Relaxed structures: Co2Ni3Cu

One point defect at a time was put into Co2Ni3Cu: Ni vacancy; Cu vacancy. The perfect cell has 36 atoms. Its lattice was held, and the atoms relaxed.

A neutral Ni vacancy in Co2Ni3Cu (P-3m1), 36-atom cell, spin-polarized, relaxed in r2SCAN:
35
Lattice="4.9445 0 6.0916 -2.4723 4.2821 6.0916 -2.4723 -4.2821 6.0916" pbc="T T T"
Ni 0 -1.424 4.075
Ni -1.231 0.714 4.08
Ni 1.216 0.718 4.08
Co -1.239 -2.145 6.091
Co -0.003 -0.006 6.087
Co 2.474 0.017 6.095
Co -1.239 2.133 6.087
Ni -2.469 -2.866 8.1
Ni -1.223 -0.717 8.098
Ni 1.233 -0.71 8.101
Ni 3.72 -0.709 8.104
Ni 0.004 1.412 8.101
Ni -1.244 3.569 8.101
Cu 0.008 -2.861 8.154
Cu -2.492 1.383 8.156
Cu 2.497 1.469 8.161
Cu -2.504 -1.412 10.073
Cu 2.468 -1.427 10.124
Cu 0 2.861 10.119
Ni 1.246 -3.57 10.176
Ni -0.014 -1.413 10.172
Ni -3.725 0.71 10.172
Ni -1.229 0.703 10.166
Ni 1.227 0.713 10.169
Ni 2.464 2.874 10.175
Co 2.47 -4.278 12.183
Co -1.233 -2.133 12.186
Co 1.239 -2.116 12.207
Co -2.467 -0.008 12.175
Co 0.002 0.003 12.199
Co 2.46 -0.017 12.204
Co -1.229 2.138 12.18
Co 1.24 2.135 12.185
Ni -1.2 -0.706 14.201
Ni 0.014 1.396 14.202

A neutral Ni vacancy in Co2Ni3Cu (P-3m1), 36-atom cell, spin-polarized, relaxed in PBEsol:
35
Lattice="4.9109 0 6.0501 -2.4555 4.253 6.0501 -2.4555 -4.253 6.0501" pbc="T T T"
Ni 0 -1.414 4.053
Ni -1.228 0.707 4.061
Ni 1.21 0.714 4.059
Co -1.228 -2.132 6.046
Co -1.228 2.124 6.05
Co -0.003 -0.001 6.05
Co 2.457 0.012 6.059
Co 4.909 0.004 6.054
Ni -2.455 -2.836 8.041
Ni -1.228 -0.715 8.034
Ni 1.225 -0.706 8.041
Ni 3.694 -0.708 8.044
Ni 0.004 1.408 8.043
Ni -1.232 3.544 8.044
Cu 0.007 -2.842 8.083
Cu -2.474 1.372 8.086
Cu 2.483 1.461 8.089
Cu -2.483 -1.406 10.026
Ni 1.237 -3.54 10.114
Ni -0.012 -1.406 10.103
Cu 2.452 -1.418 10.063
Ni -3.697 0.707 10.104
Ni -1.224 0.7 10.104
Ni 1.221 0.708 10.101
Cu 0 2.843 10.067
Ni 2.446 2.851 10.11
Co -1.221 -2.119 12.106
Co 1.23 -2.097 12.119
Co -2.451 -0.011 12.096
Co 0.003 -0.001 12.099
Co 2.436 -0.017 12.115
Co -1.221 2.123 12.101
Co 1.232 2.118 12.104
Ni -1.186 -0.7 14.1
Ni 0.018 1.379 14.095

A neutral Cu vacancy in Co2Ni3Cu (P-3m1), 36-atom cell, spin-polarized, relaxed in r2SCAN:
{"group": "R3", "cell": {"a": 8.564, "c": 18.275}, "sites": [["Co", "9b", 0.0012, 0.1673, 0.6668], ["Co", "9b", 0.0012, 0.6671, 0], ["Co", "9b", 0.165, 0.0006, 0.0022], ["Co", "9b", 0.1668, 0.0004, 0.3328], ["Cu", "3a", 0, 0, 0.446], ["Cu", "3a", 0, 0, 0.7801], ["Cu", "9b", 0.0009, 0.3341, 0.5537], ["Ni", "9b", 0.0005, 0.8352, 0.2214], ["Ni", "9b", 0.0009, 0.8319, 0.8904], ["Ni", "9b", 0.005, 0.5034, 0.7766], ["Ni", "9b", 0.1653, 0.8318, 0.4434], ["Ni", "9b", 0.1656, 0.6682, 0.2231], ["Ni", "9b", 0.1675, 0.8291, 0.7768]]}

A neutral Cu vacancy in Co2Ni3Cu (P-3m1), 36-atom cell, spin-polarized, relaxed in PBEsol:
{"group": "R3", "cell": {"a": 8.506, "c": 18.15}, "sites": [["Co", "9b", 0.0009, 0.6673, 0], ["Co", "9b", 0.0011, 0.1673, 0.6668], ["Co", "9b", 0.163, 0.0004, 0.002], ["Co", "9b", 0.1668, 0.0005, 0.333], ["Cu", "3a", 0, 0, 0.4453], ["Cu", "3a", 0, 0, 0.7789], ["Cu", "9b", 0.0001, 0.3326, 0.888], ["Ni", "9b", 0.0001, 0.501, 0.1098], ["Ni", "9b", 0.0005, 0.8348, 0.2218], ["Ni", "9b", 0.0008, 0.8323, 0.8902], ["Ni", "9b", 0.0055, 0.5033, 0.7763], ["Ni", "9b", 0.1659, 0.668, 0.2235], ["Ni", "9b", 0.1681, 0.8292, 0.7764]]}
